Relaxed structures from a DFT study of Zn on C's site in SiC (F-43m)

They can include metastable forms and reference structures, such as a clean host or a free molecule. Learned potentials proposed many of the starting structures, and made any amorphous part.

A periodic cell (C35Si36Zn, charge +1, net moment 1 μB), relaxed in HSE06:
72
Lattice="0 -4.3567 8.7134 8.7134 0 4.3567 -4.3567 8.7134 0" pbc="T T T"
C -1.165 3.32 1.079
Zn 1.161 1.208 1.162
Si -2.225 4.39 2.183
Si 0.037 6.483 2.176
Si 2.386 -0.201 2.362
Si -0.287 2.295 2.363
C 1.084 -1.135 3.309
C 3.325 1.086 3.311
C 1.086 3.262 3.266
C -1.092 5.435 3.27
C 3.259 5.431 3.257
C 1.097 7.61 3.262
C -1.194 1.066 3.369
Si 4.348 4.351 4.35
Si 2.173 6.503 4.336
Si -0.011 -0.003 4.37
Si 4.399 -0.012 4.385
Si 2.178 2.172 4.352
Si 6.507 2.189 4.357
Si -0.007 4.35 4.363
Si -2.173 6.5 4.391
C 3.282 -1.097 5.439
C 1.085 1.098 5.422
C -1.099 3.256 5.444
C 3.27 3.259 5.436
C 1.123 5.432 5.413
C 5.415 5.461 5.441
C 5.462 1.089 5.463
C -3.276 5.422 5.459
C 3.243 7.618 5.456
Si -0.003 -2.176 6.515
Si 2.187 0.026 6.496
Si -0.003 2.172 6.529
Si 4.356 2.181 6.534
Si -2.172 4.347 6.525
Si 2.187 4.344 6.526
Si 0.053 6.525 6.485
Si 4.348 6.532 6.538
Si 6.518 0.001 6.556
C -0.993 5.412 7.516
C 1.086 -1.057 7.559
C 5.441 -1.099 7.616
C -1.094 1.082 7.619
C 3.274 1.082 7.612
C 1.098 3.249 7.611
C -3.273 3.267 7.631
C 5.43 3.271 7.631
C 3.259 5.444 7.62
Si 2.393 -2.065 8.455
Si 6.53 -2.18 8.704
Si 0.001 -0.007 8.707
Si 4.371 0.01 8.702
Si -2.181 2.161 8.72
Si 2.183 2.163 8.699
Si 0.014 4.338 8.688
Si 4.341 4.354 8.713
Si 6.479 2.182 8.763
C 5.429 -3.275 9.779
C 3.304 -1.083 9.792
C 7.612 -1.097 9.799
C 1.108 1.057 9.789
C 5.415 1.089 9.836
C -1.034 3.203 9.791
C 3.255 3.26 9.8
Si 4.367 -2.189 10.88
Si 2.179 -0.027 10.869
Si 6.527 -0.006 10.894
Si 4.329 2.157 10.883
Si 2.143 4.347 10.853
C 7.574 -3.249 11.94
C 5.434 -1.092 11.974
Si 4.166 4.243 12.914

A periodic cell (C35Si36Zn, charge +4), relaxed in DD-RSH-CAM:
72
Lattice="0 -4.3567 8.7134 8.7134 0 4.3567 -4.3567 8.7134 0" pbc="T T T"
C -1.138 3.303 1.061
Zn 1.838 1.834 1.838
Si -2.234 4.396 2.188
Si 0.04 6.493 2.181
Si 2.369 -0.335 2.37
Si -0.337 2.376 2.372
C 1.057 -1.139 3.301
C -1.143 1.066 3.298
C 3.259 1.084 3.254
C 1.092 3.259 3.251
C -1.093 5.441 3.265
C 3.274 5.446 3.27
C 1.093 7.619 3.263
Si 2.176 6.523 4.344
Si -0.01 -0.003 4.375
Si 4.386 -0.028 4.377
Si 2.177 2.183 4.434
Si 6.509 2.175 4.353
Si -0.03 4.374 4.382
Si 4.354 4.35 4.354
Si -2.18 6.489 4.401
C 3.267 -1.095 5.439
C 1.069 1.097 5.437
C 5.435 1.093 5.441
C -1.099 3.257 5.444
C 3.273 3.269 5.447
C 1.115 5.436 5.423
C 5.424 5.454 5.436
C -3.28 5.425 5.456
C 3.273 7.639 5.463
Si -0.013 -2.183 6.503
Si 2.186 0.041 6.493
Si 6.506 -0.001 6.529
Si -0.012 2.18 6.544
Si 4.356 2.183 6.537
Si -2.187 4.344 6.518
Si 2.182 4.35 6.538
Si 0.047 6.537 6.49
Si 4.338 6.509 6.533
C 1.06 -1.06 7.572
C 5.442 -1.099 7.615
C -1.096 1.081 7.618
C 3.264 1.087 7.616
C -3.251 3.273 7.639
C 1.086 3.264 7.615
C 5.438 3.267 7.627
C -1.053 5.416 7.576
C 3.26 5.439 7.618
Si 2.372 -1.987 8.376
Si 6.545 -2.181 8.699
Si -0.004 0.018 8.703
Si 4.378 0.024 8.677
Si -2.183 2.145 8.707
Si 2.181 2.187 8.698
Si 0.028 4.349 8.709
Si 4.341 4.353 8.71
Si 6.48 2.188 8.757
C 5.463 -3.276 9.792
C 3.26 -1.107 9.799
C 7.615 -1.093 9.793
C 1.097 1.081 9.782
C 5.425 1.079 9.828
C -1.056 3.217 9.773
C 3.266 3.261 9.801
Si 4.445 -2.186 10.883
Si 6.539 -0.007 10.891
Si 2.185 0.075 10.882
Si 4.342 2.17 10.88
Si 2.179 4.34 10.875
C 7.63 -3.249 11.991
C 5.445 -1.089 11.98
Si 4.239 4.24 12.952

A periodic cell (C35Si36Zn, charge +3, net moment 1 μB), relaxed in DD-RSH-CAM:
72
Lattice="0 -4.3567 8.7134 8.7134 0 4.3567 -4.3567 8.7134 0" pbc="T T T"
Zn 1.085 1.249 1.088
C -1.123 3.303 1.087
Si -2.221 4.396 2.195
Si 0.038 6.497 2.185
Si 2.415 -0.237 2.406
Si -0.286 2.4 2.461
C 1.073 -1.099 3.287
C -1.159 1.076 3.346
C 3.285 1.107 3.276
C 1.102 3.293 3.294
C 3.268 5.439 3.265
C -1.09 5.451 3.275
C 1.095 7.622 3.266
Si 2.159 6.496 4.339
Si -0.006 0.011 4.391
Si 4.398 -0.004 4.388
Si 2.179 2.188 4.378
Si 6.516 2.186 4.369
Si 4.356 4.349 4.355
Si -0.008 4.381 4.393
Si -2.168 6.509 4.399
C 3.281 -1.085 5.444
C 1.085 1.107 5.439
C 3.275 3.268 5.445
C 1.121 5.443 5.437
C 5.429 5.458 5.442
C 5.454 1.1 5.46
C -1.091 3.269 5.454
C -3.271 5.438 5.456
C 3.248 7.614 5.463
Si 0.008 -2.176 6.519
Si 2.197 0.045 6.503
Si 6.518 0.013 6.549
Si 0.001 2.184 6.545
Si 4.358 2.192 6.54
Si -2.171 4.359 6.522
Si 2.195 4.351 6.539
Si 0.062 6.545 6.495
Si 4.351 6.52 6.538
C 1.087 -1.064 7.596
C 5.453 -1.087 7.623
C -1.085 1.087 7.63
C 3.279 1.092 7.622
C -3.252 3.252 7.615
C 1.1 3.263 7.621
C 5.442 3.275 7.636
C -1.012 5.427 7.553
C 3.269 5.45 7.627
Si 2.471 -1.96 8.434
Si 6.548 -2.171 8.71
Si 0.009 0.016 8.719
Si 4.393 0.033 8.702
Si -2.178 2.152 8.718
Si 2.187 2.179 8.704
Si 0.034 4.356 8.699
Si 4.348 4.36 8.715
Si 6.488 2.195 8.771
C 5.448 -3.261 9.789
C 3.308 -1.067 9.813
C 7.627 -1.091 9.81
C 1.106 1.079 9.797
C 5.441 1.086 9.835
C -1.064 3.248 9.784
C 3.267 3.265 9.806
Si 4.389 -2.175 10.885
Si 2.182 0.004 10.883
Si 6.543 -0.006 10.906
Si 4.336 2.142 10.865
Si 2.151 4.348 10.854
C 7.613 -3.25 11.974
C 5.45 -1.092 11.986
Si 4.126 4.12 12.844

A periodic cell (C35Si36Zn, charge +2, net moment 2 μB), relaxed in DD-RSH-CAM:
72
Lattice="0 -4.3567 8.7134 8.7134 0 4.3567 -4.3567 8.7134 0" pbc="T T T"
C -1.147 3.334 1.079
Zn 1.202 1.173 1.192
Si -2.22 4.407 2.195
Si 0.05 6.491 2.187
Si 2.404 -0.25 2.405
Si -0.265 2.388 2.381
C 1.084 -1.143 3.337
C -1.142 1.09 3.334
C 3.319 1.093 3.31
C 1.105 3.287 3.279
C -1.082 5.447 3.283
C 3.271 5.444 3.268
C 1.106 7.621 3.274
Si 2.173 6.509 4.349
Si 0.005 0.011 4.382
Si 4.405 -0.001 4.394
Si 2.189 2.186 4.364
Si 6.514 2.197 4.365
Si 0 4.374 4.386
Si 4.357 4.359 4.359
Si -2.166 6.502 4.413
C 1.091 1.119 5.429
C 3.277 3.272 5.446
C 1.124 5.447 5.44
C 5.425 5.469 5.45
C 3.286 -1.085 5.453
C 5.466 1.104 5.468
C -1.088 3.274 5.456
C -3.268 5.429 5.474
C 3.26 7.632 5.471
Si 0.005 -2.163 6.516
Si 2.195 0.055 6.494
Si 0.003 2.188 6.541
Si 4.364 2.195 6.542
Si -2.17 4.36 6.535
Si 2.194 4.354 6.541
Si 0.055 6.546 6.508
Si 6.527 0.02 6.556
Si 4.358 6.532 6.553
C 5.456 -1.082 7.627
C 1.082 -1.026 7.56
C -1.089 1.096 7.625
C 3.28 1.098 7.622
C -3.253 3.267 7.635
C 1.098 3.267 7.623
C 5.444 3.282 7.638
C -1.026 5.437 7.568
C 3.268 5.451 7.632
Si 2.387 -1.968 8.447
Si 6.543 -2.169 8.713
Si 0.006 0.023 8.711
Si 4.385 0.028 8.705
Si -2.171 2.163 8.731
Si 2.187 2.18 8.708
Si 0.022 4.353 8.711
Si 4.352 4.364 8.723
Si 6.5 2.199 8.763
C 5.444 -3.262 9.792
C 3.302 -1.074 9.807
C 7.622 -1.082 9.804
C 1.118 1.071 9.798
C 5.438 1.097 9.833
C -1.024 3.208 9.8
C 3.266 3.27 9.81
Si 4.378 -2.183 10.89
Si 2.189 0 10.88
Si 6.539 0.002 10.903
Si 4.341 2.158 10.879
Si 2.154 4.355 10.863
C 7.601 -3.238 11.963
C 5.442 -1.084 11.982
Si 4.156 4.191 12.882

A periodic cell (C35Si36Zn, charge +1, net moment 3 μB), relaxed in DD-RSH-CAM:
72
Lattice="0 -4.3567 8.7134 8.7134 0 4.3567 -4.3567 8.7134 0" pbc="T T T"
Zn 1.092 1.079 1.091
C -1.136 3.317 1.082
Si -2.215 4.39 2.187
Si 0.032 6.489 2.18
Si 2.375 -0.201 2.376
Si -0.188 2.376 2.369
C 1.082 -1.142 3.322
C -1.126 1.086 3.316
C 3.322 1.091 3.315
C 1.102 3.316 3.311
C -1.09 5.439 3.278
C 3.266 5.435 3.264
C 1.092 7.608 3.265
Si 0.003 0.003 4.372
Si 4.4 -0.007 4.389
Si 2.186 2.186 4.361
Si 6.525 2.179 4.359
Si -0.005 4.375 4.394
Si 4.355 4.354 4.355
Si -2.175 6.498 4.399
Si 2.158 6.493 4.35
C 3.279 -1.093 5.448
C 1.09 1.109 5.427
C 3.275 3.267 5.447
C 5.425 5.459 5.446
C 5.467 1.093 5.466
C -1.093 3.266 5.452
C -3.273 5.421 5.467
C 1.097 5.438 5.45
C 3.219 7.578 5.453
Si -0.004 -2.183 6.523
Si 2.188 0.036 6.497
Si 6.538 0.004 6.543
Si -0.002 2.179 6.535
Si 4.363 2.185 6.538
Si -2.185 4.343 6.537
Si 2.184 4.35 6.539
Si 0.037 6.537 6.515
Si 4.347 6.527 6.54
C 5.453 -1.089 7.621
C 1.082 -1.043 7.568
C -1.089 1.086 7.621
C 3.276 1.088 7.615
C -3.269 3.21 7.584
C 1.09 3.259 7.62
C 5.443 3.272 7.632
C -1.051 5.435 7.577
C 3.265 5.441 7.629
Si 2.368 -1.985 8.518
Si 6.536 -2.179 8.71
Si 0.002 0.009 8.708
Si 4.392 0.023 8.701
Si -2.184 2.16 8.714
Si 2.18 2.17 8.702
Si 6.51 2.186 8.748
Si 0.004 4.348 8.703
Si 4.347 4.351 8.719
C 5.428 -3.272 9.78
C 3.321 -1.052 9.806
C 7.622 -1.093 9.801
C 1.11 1.064 9.795
C 5.448 1.083 9.807
C -1.042 3.209 9.794
C 3.258 3.254 9.798
Si 4.373 -2.183 10.887
Si 2.189 -0.004 10.886
Si 6.538 -0.005 10.894
Si 4.345 2.139 10.863
Si 2.142 4.345 10.853
C 7.57 -3.266 11.93
C 5.447 -1.091 11.981
Si 4.161 4.163 12.877

A periodic cell (C35Si36Zn, net moment 2 μB), relaxed in DD-RSH-CAM:
72
Lattice="0 -4.3567 8.7134 8.7134 0 4.3567 -4.3567 8.7134 0" pbc="T T T"
Zn 1.088 1.147 1.099
C -1.162 3.338 1.085
Si -2.218 4.396 2.185
Si 0.033 6.492 2.177
Si 2.37 -0.172 2.332
Si -0.217 2.335 2.358
C 1.084 -1.125 3.308
C 3.323 1.096 3.31
C 1.093 3.315 3.309
C -1.093 5.447 3.277
C 3.262 5.44 3.264
C 1.091 7.614 3.264
C -1.167 1.087 3.353
Si 2.162 6.502 4.349
Si -0.006 0.011 4.366
Si 4.395 0 4.385
Si 2.18 2.19 4.352
Si 6.527 2.191 4.362
Si -0.006 4.372 4.384
Si 4.354 4.362 4.353
Si -2.176 6.513 4.391
C 3.28 -1.086 5.444
C 1.091 1.109 5.426
C 3.275 3.271 5.443
C 1.103 5.445 5.438
C 5.417 5.471 5.447
C 5.468 1.096 5.466
C -1.095 3.27 5.453
C -3.273 5.429 5.465
C 3.209 7.583 5.455
Si -0.001 -2.178 6.532
Si 2.186 0.03 6.506
Si -0.001 2.183 6.532
Si 4.362 2.19 6.537
Si -2.178 4.351 6.541
Si 2.185 4.357 6.532
Si 0.041 6.537 6.507
Si 4.342 6.542 6.538
Si 6.536 0.008 6.555
C -1.014 5.431 7.542
C 5.448 -1.086 7.622
C 1.089 -1.048 7.572
C -1.086 1.089 7.62
C 3.279 1.092 7.615
C -3.274 3.226 7.595
C 1.099 3.259 7.616
C 5.437 3.28 7.635
C 3.263 5.448 7.63
Si 2.392 -2.033 8.53
Si 6.533 -2.172 8.71
Si 0.003 0 8.713
Si 4.389 0.026 8.707
Si -2.183 2.168 8.713
Si 2.184 2.17 8.703
Si 0.006 4.348 8.691
Si 4.346 4.358 8.719
Si 6.502 2.19 8.756
C 5.426 -3.269 9.779
C 7.621 -1.091 9.804
C 3.338 -1.04 9.805
C 1.113 1.063 9.796
C 5.438 1.096 9.817
C -1.031 3.205 9.79
C 3.257 3.262 9.801
Si 4.37 -2.174 10.886
Si 2.188 -0.015 10.884
Si 6.535 0.004 10.893
Si 4.342 2.151 10.875
Si 2.143 4.353 10.858
C 7.568 -3.26 11.935
C 5.446 -1.085 11.981
Si 4.171 4.198 12.918

A periodic cell (C35Si36Zn, charge -1, net moment 1 μB), relaxed in DD-RSH-CAM:
72
Lattice="0 -4.3567 8.7134 8.7134 0 4.3567 -4.3567 8.7134 0" pbc="T T T"
Zn 1.118 1.093 1.114
C -1.153 3.334 1.084
Si -2.209 4.393 2.185
Si 0.028 6.497 2.179
Si -0.183 2.31 2.337
Si 2.354 -0.134 2.363
C 1.091 -1.151 3.343
C 1.097 3.316 3.307
C -1.089 5.44 3.28
C 3.263 5.438 3.262
C 1.097 7.612 3.266
C -1.156 1.087 3.352
C 3.362 1.094 3.356
Si 2.191 2.19 4.347
Si 0.001 0.005 4.362
Si 4.409 0 4.396
Si 6.53 2.19 4.356
Si -0.001 4.367 4.38
Si 4.354 4.366 4.356
Si -2.175 6.505 4.398
Si 2.174 6.51 4.351
C 3.285 -1.09 5.448
C 1.095 1.117 5.419
C -1.095 3.268 5.45
C 1.104 5.446 5.436
C 3.223 7.595 5.446
C 5.484 1.095 5.477
C 3.277 3.274 5.45
C -3.273 5.42 5.475
C 5.419 5.471 5.453
Si -0.01 -2.174 6.527
Si 2.186 0.034 6.495
Si -0.002 2.182 6.529
Si 4.368 2.188 6.538
Si -2.182 4.343 6.546
Si 2.183 4.361 6.535
Si 0.037 6.532 6.512
Si 4.35 6.556 6.543
Si 6.552 0.008 6.555
C 1.082 -1.026 7.545
C -1.023 5.431 7.539
C 5.45 -1.087 7.618
C -1.092 1.096 7.621
C 3.277 1.092 7.612
C -3.28 3.222 7.59
C 1.093 3.261 7.618
C 5.439 3.279 7.636
C 3.262 5.452 7.63
Si 2.329 -2.051 8.516
Si 6.527 -2.171 8.71
Si 0.002 0.002 8.708
Si 4.378 0.014 8.705
Si -2.186 2.183 8.723
Si 2.181 2.169 8.702
Si -0.016 4.348 8.697
Si 4.346 4.361 8.721
Si 6.507 2.184 8.75
C 5.411 -3.27 9.771
C 3.318 -1.057 9.795
C 7.614 -1.084 9.8
C 1.114 1.062 9.796
C 5.431 1.093 9.811
C -1.029 3.2 9.805
C 3.253 3.262 9.796
Si 2.132 4.356 10.848
Si 4.356 -2.182 10.889
Si 2.188 -0.018 10.88
Si 6.529 0.007 10.893
Si 4.341 2.154 10.878
C 7.536 -3.254 11.897
C 5.44 -1.081 11.98
Si 4.184 4.265 12.903

A periodic cell (C35Si36Zn, charge -2), relaxed in DD-RSH-CAM:
72
Lattice="0 -4.3567 8.7134 8.7134 0 4.3567 -4.3567 8.7134 0" pbc="T T T"
Zn 1.095 1.087 1.092
C -1.157 3.347 1.083
Si -2.208 4.392 2.182
Si 0.025 6.495 2.179
Si 2.316 -0.148 2.326
Si -0.125 2.342 2.314
C 1.086 -1.165 3.349
C -1.134 1.098 3.33
C 3.343 1.088 3.338
C 1.101 3.353 3.332
C -1.093 5.442 3.282
C 3.265 5.44 3.265
C 1.093 7.609 3.264
Si 2.187 2.196 4.337
Si 0.003 0.007 4.353
Si 4.397 0 4.385
Si 6.545 2.184 4.357
Si -0.005 4.378 4.392
Si 4.357 4.366 4.356
Si -2.178 6.505 4.401
Si 2.164 6.503 4.357
C 3.281 -1.087 5.449
C 1.095 1.123 5.413
C 3.277 3.275 5.449
C 3.199 7.563 5.447
C 5.482 1.094 5.471
C -1.095 3.273 5.453
C -3.27 5.415 5.481
C 1.083 5.449 5.452
C 5.417 5.474 5.456
Si -0.005 -2.18 6.537
Si 2.182 0.036 6.494
Si 6.563 0.007 6.547
Si -0.005 2.184 6.527
Si 4.371 2.189 6.535
Si 2.176 4.362 6.535
Si 0.023 6.535 6.528
Si 4.339 6.554 6.544
Si -2.185 4.341 6.563
C 1.081 -1.012 7.54
C 5.453 -1.083 7.619
C -1.091 1.093 7.616
C 3.277 1.097 7.608
C -3.279 3.187 7.567
C 1.089 3.261 7.618
C 5.441 3.28 7.635
C -1.044 5.445 7.564
C 3.26 5.442 7.634
Si 2.306 -2.017 8.573
Si 6.527 -2.173 8.71
Si 0.001 0.002 8.705
Si 4.39 0.024 8.701
Si -2.187 2.18 8.714
Si 2.178 2.168 8.703
Si 6.525 2.183 8.737
Si -0.027 4.35 8.701
Si 4.348 4.356 8.725
C 5.412 -3.274 9.772
C 7.617 -1.088 9.8
C 3.346 -1.023 9.801
C 1.117 1.058 9.8
C 5.446 1.095 9.791
C -1.025 3.187 9.802
C 3.253 3.255 9.795
Si 4.352 -2.181 10.885
Si 2.198 -0.014 10.887
Si 6.531 0.008 10.887
Si 4.348 2.144 10.871
Si 2.14 4.355 10.857
C 7.547 -3.267 11.904
C 5.446 -1.085 11.98
Si 4.215 4.223 12.931

A periodic cell (C35Si36Zn), relaxed in DD-RSH-CAM:
72
Lattice="0 -4.3567 8.7134 8.7134 0 4.3567 -4.3567 8.7134 0" pbc="T T T"
C -1.153 3.319 1.081
Zn 1.163 1.121 1.159
Si -2.213 4.388 2.187
Si 0.035 6.49 2.183
Si 2.392 -0.144 2.396
Si -0.252 2.281 2.355
C 1.097 -1.15 3.341
C 1.095 3.27 3.277
C -1.085 5.432 3.278
C 3.262 5.431 3.26
C 1.104 7.61 3.269
C -1.177 1.068 3.374
C 3.38 1.09 3.372
Si 2.187 6.513 4.343
Si 0.003 -0.003 4.37
Si 4.42 -0.008 4.407
Si 2.197 2.176 4.354
Si 6.514 2.191 4.354
Si 0.002 4.351 4.367
Si 4.352 4.359 4.356
Si -2.17 6.498 4.398
C 3.289 -1.099 5.45
C 1.095 1.107 5.423
C -1.095 3.255 5.446
C 3.277 3.267 5.45
C 1.127 5.438 5.42
C 3.259 7.632 5.447
C 5.487 1.091 5.482
C -3.273 5.418 5.471
C 5.421 5.465 5.451
Si -0.014 -2.172 6.511
Si 2.19 0.029 6.494
Si 0.001 2.175 6.531
Si 4.367 2.18 6.539
Si -2.177 4.338 6.53
Si 2.191 4.353 6.534
Si 0.051 6.523 6.496
Si 4.362 6.553 6.544
Si 6.542 0.003 6.562
C 1.08 -1.043 7.547
C -1.002 5.41 7.516
C 5.446 -1.097 7.616
C -1.095 1.092 7.623
C 3.276 1.083 7.615
C -3.279 3.26 7.622
C 1.097 3.255 7.616
C 5.436 3.273 7.636
C 3.264 5.455 7.625
Si 2.349 -2.083 8.448
Si 6.527 -2.176 8.709
Si 0.002 0 8.709
Si 4.364 -0.002 8.705
Si -2.182 2.18 8.733
Si 2.183 2.164 8.702
Si -0.004 4.337 8.696
Si 4.345 4.359 8.717
Si 6.489 2.177 8.761
C 5.413 -3.273 9.77
C 3.285 -1.101 9.791
C 7.611 -1.086 9.797
C 1.113 1.058 9.795
C 5.413 1.086 9.831
C -1.026 3.201 9.81
C 3.254 3.262 9.798
Si 2.127 4.352 10.842
Si 4.359 -2.194 10.891
Si 2.18 -0.029 10.872
Si 6.527 0.001 10.897
Si 4.333 2.159 10.887
C 7.53 -3.241 11.892
C 5.433 -1.083 11.977
Si 4.169 4.314 12.886

A periodic cell (C35Si36Zn, charge +2), relaxed in DD-RSH-CAM:
72
Lattice="0 -4.3567 8.7134 8.7134 0 4.3567 -4.3567 8.7134 0" pbc="T T T"
Zn 1.102 1.278 1.125
C -1.169 3.343 1.093
Si -2.232 4.41 2.194
Si 0.049 6.491 2.184
Si 2.446 -0.198 2.341
Si -0.321 2.347 2.402
C 1.091 -1.068 3.258
C 3.312 1.108 3.287
C 1.093 3.267 3.277
C 3.265 5.443 3.27
C -1.089 5.454 3.274
C 1.098 7.621 3.27
C -1.191 1.078 3.379
Si 4.122 8.537 4.202
Si 2.164 6.5 4.344
Si -0.003 0.019 4.382
Si 4.402 0 4.391
Si 2.18 2.179 4.37
Si 6.515 2.203 4.372
Si -0.009 4.363 4.377
Si 4.357 4.36 4.357
Si -2.161 6.528 4.386
C 3.287 -1.083 5.448
C 1.093 1.096 5.45
C 3.279 3.267 5.44
C 1.125 5.436 5.425
C 5.419 5.477 5.446
C 5.461 1.103 5.466
C -1.092 3.269 5.46
C -3.266 5.45 5.453
C 3.22 7.608 5.474
Si 0.012 -2.176 6.534
Si 2.201 0.024 6.528
Si 0.007 2.184 6.546
Si 4.36 2.194 6.543
Si -2.167 4.368 6.53
Si 2.201 4.353 6.533
Si 0.068 6.536 6.492
Si 4.349 6.542 6.537
Si 6.515 0.012 6.566
C -0.978 5.418 7.533
C 1.1 -1.094 7.631
C 5.449 -1.087 7.631
C -1.078 1.09 7.631
C 3.287 1.091 7.629
C -3.264 3.284 7.645
C 1.118 3.257 7.618
C 5.436 3.283 7.641
C 3.273 5.458 7.628
Si 2.506 -2.023 8.49
Si 6.549 -2.168 8.714
Si 0.007 0.006 8.732
Si 4.4 0.039 8.718
Si -2.174 2.164 8.722
Si 2.196 2.174 8.71
Si 0.048 4.346 8.69
Si 4.348 4.367 8.719
Si 6.485 2.2 8.779
C 5.449 -3.261 9.79
C 7.635 -1.089 9.813
C 3.343 -1.048 9.82
C 1.118 1.069 9.802
C -1.021 3.22 9.779
C 3.268 3.272 9.812
C 5.437 1.104 9.852
Si 4.399 -2.166 10.891
Si 2.189 -0.01 10.886
Si 6.546 0.005 10.906
Si 4.335 2.162 10.889
Si 2.153 4.353 10.863
C 7.595 -3.243 11.97
C 5.453 -1.08 11.987

A periodic cell (C35Si36Zn, charge +1, net moment 1 μB), relaxed in DD-RSH-CAM:
72
Lattice="0 -4.3567 8.7134 8.7134 0 4.3567 -4.3567 8.7134 0" pbc="T T T"
C -1.165 3.321 1.076
Zn 1.164 1.21 1.164
Si -2.226 4.39 2.182
Si 0.037 6.483 2.176
Si 2.394 -0.209 2.372
Si -0.294 2.31 2.374
C 1.082 -1.138 3.311
C 3.327 1.086 3.314
C 1.09 3.265 3.268
C -1.092 5.435 3.27
C 3.259 5.432 3.257
C 1.097 7.61 3.262
C -1.192 1.065 3.368
Si 4.347 4.351 4.349
Si 2.172 6.501 4.336
Si -0.011 -0.003 4.371
Si 4.4 -0.012 4.387
Si 2.179 2.173 4.353
Si 6.507 2.188 4.357
Si -0.007 4.351 4.364
Si -2.174 6.498 4.392
C 3.281 -1.098 5.439
C 1.085 1.1 5.421
C -1.099 3.255 5.444
C 3.27 3.259 5.437
C 1.122 5.433 5.414
C 5.414 5.461 5.441
C 5.463 1.089 5.465
C -3.276 5.42 5.46
C 3.242 7.617 5.456
Si -0.004 -2.178 6.514
Si 2.186 0.027 6.495
Si -0.003 2.173 6.529
Si 4.356 2.181 6.534
Si -2.173 4.345 6.525
Si 2.187 4.345 6.526
Si 0.052 6.524 6.486
Si 4.347 6.532 6.538
Si 6.519 0 6.557
C -0.995 5.411 7.516
C 1.082 -1.054 7.556
C 5.441 -1.1 7.616
C -1.095 1.083 7.618
C 3.274 1.081 7.612
C 1.098 3.25 7.611
C -3.273 3.264 7.629
C 5.431 3.271 7.63
C 3.259 5.444 7.62
Si 2.4 -2.05 8.446
Si 6.53 -2.18 8.703
Si 0.001 -0.004 8.707
Si 4.372 0.01 8.702
Si -2.182 2.161 8.72
Si 2.183 2.164 8.698
Si 0.013 4.338 8.688
Si 4.341 4.353 8.712
Si 6.481 2.181 8.762
C 5.428 -3.275 9.777
C 3.306 -1.083 9.795
C 7.612 -1.097 9.799
C 1.109 1.057 9.789
C 5.416 1.089 9.834
C -1.034 3.202 9.79
C 3.255 3.26 9.8
Si 4.367 -2.189 10.881
Si 2.18 -0.025 10.869
Si 6.527 -0.006 10.894
Si 4.33 2.155 10.881
Si 2.141 4.347 10.851
C 7.573 -3.249 11.938
C 5.434 -1.093 11.974
Si 4.16 4.236 12.907

A periodic cell (C35Si36Zn, charge +3, atomic moments summing to 0.6 μB), relaxed in r2SCAN:
72
Lattice="0 -4.3567 8.7134 8.7134 0 4.3567 -4.3567 8.7134 0" pbc="T T T"
C -1.147 3.314 1.088
Zn 1.073 1.188 1.15
Si -2.235 4.396 2.195
Si 2.173 4.352 2.175
Si 0.036 6.487 2.185
Si 2.422 -0.237 2.381
Si -0.282 2.387 2.424
C 1.071 -1.094 3.274
C -1.165 1.079 3.343
C 3.283 1.098 3.279
C 1.092 3.286 3.298
C -1.095 5.446 3.275
C 3.26 5.432 3.267
C 1.089 7.615 3.268
Si 2.156 6.495 4.34
Si -0.012 0.009 4.385
Si 4.392 -0.013 4.391
Si 2.171 2.177 4.38
Si 6.507 2.186 4.368
Si 4.348 4.345 4.356
Si -0.015 4.373 4.393
Si -2.168 6.506 4.395
C 3.274 -1.092 5.449
C 1.079 1.093 5.445
C 3.267 3.261 5.443
C 1.113 5.439 5.441
C 5.421 5.457 5.439
C 5.446 1.096 5.458
C -1.098 3.263 5.456
C -3.277 5.438 5.452
C 3.246 7.617 5.462
Si -0.001 -2.179 6.516
Si 2.194 0.031 6.513
Si -0.004 2.178 6.545
Si 4.349 2.187 6.541
Si 2.19 4.344 6.538
Si -2.177 4.355 6.52
Si 0.053 6.542 6.504
Si 4.346 6.518 6.534
Si 6.511 0.01 6.55
C 1.078 -1.084 7.612
C 5.449 -1.091 7.627
C -1.09 1.081 7.625
C 3.271 1.087 7.626
C -3.26 3.251 7.613
C 1.096 3.257 7.619
C 5.431 3.272 7.635
C -1.026 5.423 7.565
C 3.264 5.447 7.623
Si 2.428 -2.007 8.476
Si 6.545 -2.177 8.71
Si -0.003 0.011 8.722
Si 4.381 0.022 8.701
Si -2.182 2.147 8.713
Si 2.179 2.174 8.706
Si 0.036 4.347 8.699
Si 4.34 4.357 8.713
Si 6.478 2.193 8.767
C 5.444 -3.266 9.791
C 3.293 -1.083 9.817
C 7.621 -1.091 9.807
C 1.101 1.07 9.798
C 5.427 1.082 9.835
C -1.053 3.229 9.78
C 3.259 3.262 9.804
Si 4.385 -2.183 10.89
Si 6.535 -0.008 10.903
Si 4.324 2.143 10.869
Si 2.147 4.341 10.858
C 7.603 -3.25 11.97
C 5.442 -1.094 11.983
Si 4.144 4.148 12.861
